Relaxed structures: Sr2MnFeO6

One point defect at a time was put into Sr2MnFeO6: Mn vacancy; Sr vacancy; B interstitial. The perfect cell has 40 atoms. Its lattice was held, and the atoms relaxed.

Sr2MnFeO6 (P4/mmm), spin-polarized, relaxed in r2SCAN:
{"group": "P4/mmm", "cell": {"a": 3.811, "c": 7.651}, "sites": [["Fe", "1d", 0.5, 0.5, 0.5], ["Mn", "1c", 0.5, 0.5, 0], ["O", "2e", 0, 0.5, 0.5], ["O", "2f", 0, 0.5, 0], ["O", "2h", 0.5, 0.5, 0.2499], ["Sr", "2g", 0, 0, 0.2478]]}

Sr2MnFeO6 (P4/mmm), spin-polarized, relaxed in PBEsol:
{"group": "P4/mmm", "cell": {"a": 3.786, "c": 7.58}, "sites": [["Fe", "1d", 0.5, 0.5, 0.5], ["Mn", "1c", 0.5, 0.5, 0], ["O", "2e", 0, 0.5, 0.5], ["O", "2f", 0, 0.5, 0], ["O", "2h", 0.5, 0.5, 0.2513], ["Sr", "2g", 0, 0, 0.2488]]}

A neutral Mn vacancy in Sr2MnFeO6 (P4/mmm), 40-atom cell, spin-polarized, relaxed in r2SCAN:
{"group": "I4/mmm", "cell": {"a": 7.622, "c": 15.301}, "sites": [["Fe", "4d", 0, 0.5, 0.25], ["Fe", "4e", 0, 0, 0.2488], ["Mn", "2a", 0, 0, 0], ["Mn", "4c", 0, 0.5, 0], ["O", "4e", 0, 0, 0.1235], ["O", "4e", 0, 0, 0.3612], ["O", "8g", 0, 0.5, 0.1264], ["O", "8i", 0, 0.2488, 0], ["O", "8j", 0, 0.2724, 0.5], ["O", "16n", 0, 0.2506, 0.2468], ["Sr", "16m", 0.2466, 0.2466, 0.3778]]}

A neutral Mn vacancy in Sr2MnFeO6 (P4/mmm), 40-atom cell, spin-polarized, relaxed in PBEsol:
{"group": "I4/mmm", "cell": {"a": 7.572, "c": 15.16}, "sites": [["Fe", "4d", 0, 0.5, 0.25], ["Fe", "4e", 0, 0, 0.2488], ["Mn", "2a", 0, 0, 0], ["Mn", "4c", 0, 0.5, 0], ["O", "4e", 0, 0, 0.1233], ["O", "4e", 0, 0, 0.3616], ["O", "8g", 0, 0.5, 0.1264], ["O", "8i", 0, 0.2486, 0], ["O", "8j", 0, 0.2715, 0.5], ["O", "16n", 0, 0.2516, 0.2463], ["Sr", "16m", 0.2459, 0.2459, 0.3773]]}

A neutral Sr vacancy in Sr2MnFeO6 (P4/mmm), 40-atom cell, spin-polarized, relaxed in r2SCAN:
{"group": "I4mm", "cell": {"a": 7.622, "c": 15.301}, "sites": [["Fe", "8c", 0.2461, 0.2461, 0.252], ["Mn", "8c", 0.2456, 0.2456, 0.0078], ["O", "8c", 0.2409, 0.2409, 0.625], ["O", "8c", 0.249, 0.249, 0.3702], ["O", "8d", 0, 0.2502, 0.4976], ["O", "8d", 0, 0.2503, 0.7498], ["O", "8d", 0, 0.2549, 0.2504], ["O", "8d", 0, 0.2561, 0.9949], ["Sr", "2a", 0, 0, 0.3771], ["Sr", "2a", 0, 0, 0.6255], ["Sr", "2a", 0, 0, 0.877], ["Sr", "4b", 0, 0.5, 0.1261], ["Sr", "4b", 0, 0.5, 0.3765]]}

A neutral Sr vacancy in Sr2MnFeO6 (P4/mmm), 40-atom cell, spin-polarized, relaxed in PBEsol:
{"group": "I4mm", "cell": {"a": 7.572, "c": 15.16}, "sites": [["Fe", "8c", 0.246, 0.246, 0.253], ["Mn", "8c", 0.2451, 0.2451, 0.0082], ["O", "8c", 0.241, 0.241, 0.6246], ["O", "8c", 0.2494, 0.2494, 0.3711], ["O", "8d", 0, 0.2502, 0.4969], ["O", "8d", 0, 0.2503, 0.7491], ["O", "8d", 0, 0.2546, 0.2503], ["O", "8d", 0, 0.2557, 0.9942], ["Sr", "2a", 0, 0, 0.3772], ["Sr", "2a", 0, 0, 0.6257], ["Sr", "2a", 0, 0, 0.8759], ["Sr", "4b", 0, 0.5, 0.1272], ["Sr", "4b", 0, 0.5, 0.3763]]}

A neutral B interstitial in Sr2MnFeO6 (P4/mmm), 40-atom cell, spin-polarized, relaxed in r2SCAN:
41
Lattice="0 7.6221 0 -7.6221 0 0 3.811 3.811 7.6506" pbc="T T T"
O -5.713 3.799 0.037
O -1.909 3.799 0.037
O -5.713 7.634 0.037
O -1.909 7.634 0.037
O 0 1.906 0.325
Sr -3.811 4.181 1.759
O -5.802 5.717 1.848
O -1.82 5.717 1.848
Sr -3.811 7.252 1.759
Sr 0 3.91 1.877
Sr 0 7.523 1.877
O -5.035 1.906 1.952
O -2.588 1.906 1.952
B -3.811 1.906 2.56
O 0 1.906 3.43
O -3.811 5.717 3.738
O -1.881 3.803 3.818
O 1.881 3.803 3.818
Fe -1.898 5.717 3.838
Fe 1.898 5.717 3.838
O -1.881 7.63 3.818
O 1.881 7.63 3.818
O 0 5.717 3.945
O -3.811 9.528 3.913
Fe -1.776 9.528 3.91
Fe 1.776 9.528 3.91
Sr -3.811 3.832 5.744
Sr 0 3.835 5.741
Sr -3.811 7.601 5.744
Sr 0 7.598 5.741
O -2.103 5.717 5.799
O 2.103 5.717 5.799
O -1.806 9.528 5.751
O 1.806 9.528 5.751
O 0 5.717 7.311
O -3.811 9.528 7.494
Mn -1.873 5.717 7.6
Mn 1.873 5.717 7.6
Mn -1.936 9.528 7.605
O 0 9.528 7.591
Mn 1.936 9.528 7.605

A neutral B interstitial in Sr2MnFeO6 (P4/mmm), 40-atom cell, spin-polarized, relaxed in PBEsol:
41
Lattice="0 7.5723 0 -7.5723 0 0 3.7862 3.7862 7.5801" pbc="T T T"
O -5.681 3.774 0.043
O -1.891 3.774 0.043
O -5.681 7.584 0.043
O -1.891 7.584 0.043
O 0 1.893 0.334
Sr -3.786 4.156 1.742
Sr -3.786 7.202 1.742
O -5.769 5.679 1.844
O -1.804 5.679 1.844
Sr 0 3.887 1.868
Sr 0 7.472 1.868
O -5.024 1.893 1.973
O -2.548 1.893 1.973
B -3.786 1.893 2.572
O 0 1.893 3.524
O -3.786 5.679 3.702
O -1.875 3.759 3.776
O 1.875 3.759 3.776
Fe -1.88 5.679 3.791
Fe 1.88 5.679 3.791
O -1.875 7.599 3.776
O 1.875 7.599 3.776
O 0 5.679 3.885
O -3.786 9.465 3.93
Fe -1.772 9.465 3.852
Fe 1.772 9.465 3.852
Sr -3.786 3.81 5.673
Sr 0 3.796 5.665
O -2.084 5.679 5.726
O 2.084 5.679 5.726
Sr -3.786 7.549 5.673
Sr 0 7.563 5.665
O -1.77 9.465 5.666
O 1.77 9.465 5.666
O 0 5.679 7.267
O -3.786 9.465 7.409
Mn -1.868 5.679 7.514
Mn 1.868 5.679 7.514
Mn -1.921 9.465 7.518
O 0 9.465 7.515
Mn 1.921 9.465 7.518
